Computed properties of SrIr2Si2 (I4/mmm)

The starting structure is a calculated one, made by putting other elements into a structure from the Materials Project or the Crystallography Open Database and relaxing it with the learned potential PET-OMat.

Our DFT code relaxed the cell in r2SCAN, with our DFT code's soft PAW datasets, plane waves to 500 eV, Gaussian smearing of 0.1 eV. A copy was also relaxed with PBEsol (our DFT code) and the machine-learned potential PET-OMat-S.

Computing times, on virtual CPUs of a shared AMD EPYC server
Method | k-points | One run
r2SCAN (our DFT code) | 10×10×10 | 45 s on 1 CPU
r2SCAN (VASP) | 10×10×10 | not given
PBEsol (our DFT code) | 10×10×10 | 26 s on 1 CPU
TASK (VASP) | 10×10×10 | not given
r2SCAN+SOC (our DFT code) | 10×10×10 | 83 s on 1 CPU
HSE06 (our DFT code) | 10×10×10 | 46 s on 8 CPUs
HSE12 (our DFT code) | 10×10×10 | 47 s on 8 CPUs
PET-OMat-S | n/a | under 1 s on 1 CPU
One run is the wall time to compute the 5-atom cell from scratch, at fixed geometry with those k-points, plus any analysis of its bands, orbitals and charges, which differs between methods.

The density of states is a broadened average over interpolated bands, and can be 20% or more from the value at the Fermi level itself.

Property | Method and value
Formation energy (eV/atom) | r2SCAN gives −0.956, PBEsol gives −0.896, PET-OMat-S gives −0.864
Volume per atom (Å³) | r2SCAN gives 17.85, PBEsol gives 17.40, PET-OMat-S gives 18.09
Bulk modulus (GPa) | PBEsol gives 127, PET-OMat-S gives 105
Density of states at E_F (states/eV per atom) | r2SCAN gives 0.25, PBEsol gives 0.28
Shear modulus (GPa) | PBEsol gives 94, PET-OMat-S gives 81
Debye temperature from elasticity (K) | PBEsol gives 388, PET-OMat-S gives 362
Highest phonon at Γ (cm⁻¹) | PBEsol gives 403, PET-OMat-S gives 387

It has no band gap in r2SCAN. It has none in HSE06 or HSE12 either.

At 0 K, PBEsol finds no imaginary vibration at the zone centre.

The crystal is tetragonal, I4/mmm (No. 139), with a = 4.129 Å, c = 10.470 Å. Its sites are Si 4e (0, 0, 0.3662); Sr 2a (0, 0, 0); Ir 4d (0, 1/2, 1/4).